Trigonal Pb2Zn3S3Se2 from first principles

This crystal was derived from Hg2Zn3S3Se2 (R3m; itself made from ZnS by substitution) by replacing Hg by Pb.

How was it computed?
Our DFT code relaxed the cell in r2SCAN, with our DFT code's soft PAW datasets, plane waves to 500 eV, Gaussian smearing of 0.02 eV. That geometry also served for the hybrid HSE06 (VASP). A copy was also relaxed with PBEsol (our DFT code).

Computing times, on virtual CPUs of a shared AMD EPYC server
Method | k-points | One run
r2SCAN (our DFT code) | 7×7×7 | 2.3 min on 1 CPU
PBEsol (our DFT code) | 7×7×7 | 91 s on 1 CPU
r2SCAN+rVV10+SOC (our DFT code) | 7×7×7 | 4.6 min on 4 CPUs
HSE06 (VASP) | 4×4×4 | not given
HISS+SOC (our DFT code) | 4×4×4 | 4.5 min on 16 CPUs
One run is the wall time to compute the 10-atom cell from scratch, at fixed geometry with those k-points, plus any analysis of its bands, orbitals and charges, which differs between methods. Semilocal runs correct the energies, forces and stresses of HSE06 (VASP) and HISS+SOC (our DFT code) for a coarse k-mesh, and a single run's time leaves them out.

A machine-learned potential finds that this structure, once disturbed, distorts and gains at least 38 meV per atom. Spin-orbit coupling is left out of the properties listed below, though the crystal holds Pb. The formation energy's elemental references include the S8 molecule. The HSE06 k-mesh is coarse, which can put its gap about 0.05 eV off.

Where are the atoms?
Trigonal, R3m (No. 160, hexagonal axes), with a = 3.922 Å, c = 58.361 Å
S 3a (0, 0, 0.6702), 3a (0, 0, 0.4773), 3a (0, 0, 0.9507)
Zn 3a (0, 0, 0.1342), 3a (0, 0, 0.2750), 3a (0, 0, 0.9933)
Se 3a (0, 0, 0.0895), 3a (0, 0, 0.2300)
Pb 3a (0, 0, 0.7279), 3a (0, 0, 0.5351)

Pb has 3 Se at 2.80 Å.

What is known of its stability?
At 0 K, r2SCAN finds a vibration that is very soft or unstable.

What does the calculation predict?
Property | r2SCAN | HSE06 | PBEsol
Band gap (eV) | 0.82 | 1.21 | 0.44
Formation energy (eV/atom) | −0.684 | n/a | −0.520
Volume per atom (Å³) | 25.92 | n/a | 25.17
Harmonic-mean electron mass (m_e) | 0.859 | n/a | 0.699
Harmonic-mean hole mass (m_e) | 0.56 | n/a | 0.50
Highest TO phonon at Γ (cm⁻¹) | 299 | n/a | 301

In r2SCAN the gap is indirect; the valence edge is mainly S p and Se p; the conduction edge is mainly Pb p and Se p.